Relaxed structures: CaNbPd6

One point defect at a time was put into CaNbPd6: Ca vacancy; Pd vacancy (next to 4 Nb and 8 Pd); Pd vacancy (next to 2 Ca, 2 Nb and 8 Pd). The perfect cell has 32 atoms. Its lattice was held, and the atoms relaxed.

CaNbPd6 (P4/mmm), relaxed in r2SCAN:
{"group": "P4/mmm", "cell": {"a": 4.002, "c": 8.052}, "sites": [["Ca", "1a", 0, 0, 0], ["Nb", "1b", 0, 0, 0.5], ["Pd", "1c", 0.5, 0.5, 0], ["Pd", "1d", 0.5, 0.5, 0.5], ["Pd", "4i", 0, 0.5, 0.2681]]}

CaNbPd6 (P4/mmm), relaxed in PBEsol:
{"group": "P4/mmm", "cell": {"a": 3.971, "c": 7.979}, "sites": [["Ca", "1a", 0, 0, 0], ["Nb", "1b", 0, 0, 0.5], ["Pd", "1c", 0.5, 0.5, 0], ["Pd", "1d", 0.5, 0.5, 0.5], ["Pd", "4i", 0, 0.5, 0.267]]}

A neutral Ca vacancy in CaNbPd6 (P4/mmm), 32-atom cell, relaxed in r2SCAN:
{"group": "I4/mmm", "cell": {"a": 8.003, "c": 16.104}, "sites": [["Ca", "2b", 0, 0, 0.5], ["Ca", "4c", 0, 0.5, 0], ["Nb", "4d", 0, 0.5, 0.25], ["Nb", "4e", 0, 0, 0.2498], ["Pd", "8f", 0.25, 0.25, 0.25], ["Pd", "8h", 0.2346, 0.2346, 0], ["Pd", "16n", 0, 0.2468, 0.1334], ["Pd", "16n", 0, 0.2505, 0.3665]]}

A neutral Ca vacancy in CaNbPd6 (P4/mmm), 32-atom cell, relaxed in PBEsol:
{"group": "I4/mmm", "cell": {"a": 7.942, "c": 15.957}, "sites": [["Ca", "2b", 0, 0, 0.5], ["Ca", "4c", 0, 0.5, 0], ["Nb", "4d", 0, 0.5, 0.25], ["Nb", "4e", 0, 0, 0.25], ["Pd", "8f", 0.25, 0.25, 0.25], ["Pd", "8h", 0.2344, 0.2344, 0], ["Pd", "16n", 0, 0.2465, 0.1328], ["Pd", "16n", 0, 0.2506, 0.3673]]}

A neutral Pd vacancy (next to 4 Nb and 8 Pd) in CaNbPd6 (P4/mmm), 32-atom cell, relaxed in r2SCAN:
{"group": "I4/mmm", "cell": {"a": 8.003, "c": 16.104}, "sites": [["Ca", "8f", 0.25, 0.25, 0.25], ["Nb", "8h", 0.2495, 0.2495, 0], ["Pd", "2a", 0, 0, 0], ["Pd", "4c", 0, 0.5, 0], ["Pd", "4d", 0, 0.5, 0.25], ["Pd", "4e", 0, 0, 0.2533], ["Pd", "16n", 0, 0.2425, 0.3889], ["Pd", "16n", 0, 0.251, 0.1164]]}

A neutral Pd vacancy (next to 4 Nb and 8 Pd) in CaNbPd6 (P4/mmm), 32-atom cell, relaxed in PBEsol:
{"group": "I4/mmm", "cell": {"a": 7.942, "c": 15.957}, "sites": [["Ca", "8f", 0.25, 0.25, 0.25], ["Nb", "8h", 0.2497, 0.2497, 0], ["Pd", "2a", 0, 0, 0], ["Pd", "4c", 0, 0.5, 0], ["Pd", "4d", 0, 0.5, 0.25], ["Pd", "4e", 0, 0, 0.2529], ["Pd", "16n", 0, 0.2429, 0.3881], ["Pd", "16n", 0, 0.2509, 0.1169]]}

A neutral Pd vacancy (next to 2 Ca, 2 Nb and 8 Pd) in CaNbPd6 (P4/mmm), 32-atom cell, relaxed in r2SCAN:
{"group": "Imm2", "cell": {"a": 8.003, "b": 8.003, "c": 16.104}, "sites": [["Ca", "4c", 0.236, 0, 0.2557], ["Ca", "4c", 0.2444, 0, 0.7496], ["Nb", "4c", 0.2492, 0.5, 0.5006], ["Nb", "4c", 0.2497, 0.5, 0], ["Pd", "2a", 0, 0, 0.1168], ["Pd", "2a", 0, 0, 0.6162], ["Pd", "2a", 0, 0, 0.8841], ["Pd", "2b", 0, 0.5, 0.1134], ["Pd", "2b", 0, 0.5, 0.3857], ["Pd", "2b", 0, 0.5, 0.6148], ["Pd", "2b", 0, 0.5, 0.8836], ["Pd", "4d", 0, 0.2365, 0.4965], ["Pd", "4d", 0, 0.2485, 0.0001], ["Pd", "4d", 0, 0.2575, 0.75], ["Pd", "4d", 0, 0.2608, 0.249], ["Pd", "8e", 0.2476, 0.2519, 0.6156], ["Pd", "8e", 0.2498, 0.2498, 0.3841]]}

A neutral Pd vacancy (next to 2 Ca, 2 Nb and 8 Pd) in CaNbPd6 (P4/mmm), 32-atom cell, relaxed in PBEsol:
{"group": "Imm2", "cell": {"a": 7.942, "b": 7.942, "c": 15.957}, "sites": [["Ca", "4c", 0.235, 0, 0.2559], ["Ca", "4c", 0.244, 0, 0.7495], ["Nb", "4c", 0.249, 0.5, 0.5006], ["Nb", "4c", 0.2499, 0.5, 0.9998], ["Pd", "2a", 0, 0, 0.1172], ["Pd", "2a", 0, 0, 0.6162], ["Pd", "2a", 0, 0, 0.8835], ["Pd", "2b", 0, 0.5, 0.1138], ["Pd", "2b", 0, 0.5, 0.3848], ["Pd", "2b", 0, 0.5, 0.6159], ["Pd", "2b", 0, 0.5, 0.8831], ["Pd", "4d", 0, 0.2386, 0.4968], ["Pd", "4d", 0, 0.2487, 0.0001], ["Pd", "4d", 0, 0.2577, 0.75], ["Pd", "4d", 0, 0.2615, 0.2488], ["Pd", "8e", 0.2479, 0.2517, 0.6162], ["Pd", "8e", 0.2497, 0.2501, 0.3835]]}
